Relaxed structures: SiGe

Biaxial strain was applied to SiGe in the (0001) plane. Positive strain is tensile. The atoms and the rest of the lattice relaxed, so that the only stress is the imposed one.

SiGe (P63mc), -0.8% biaxial strain in the (0001) plane, relaxed in r2SCAN (VASP):
{"group": "P6_3mc", "cell": {"a": 3.872, "c": 6.466}, "sites": [["Ge", "2b", "1/3", "2/3", 0.5637], ["Si", "2b", "1/3", "2/3", 0.9363]]}

SiGe (P63mc), -1.6% biaxial strain in the (0001) plane, relaxed in r2SCAN (VASP):
{"group": "P6_3mc", "cell": {"a": 3.841, "c": 6.481}, "sites": [["Ge", "2b", "1/3", "2/3", 0.5644], ["Si", "2b", "1/3", "2/3", 0.9356]]}

SiGe (P63mc), -2.4% biaxial strain in the (0001) plane, other dimensions held, relaxed in r2SCAN (VASP):
{"group": "P6_3mc", "cell": {"a": 3.809, "c": 6.452}, "sites": [["Ge", "2b", "1/3", "2/3", 0.5647], ["Si", "2b", "1/3", "2/3", 0.9353]]}
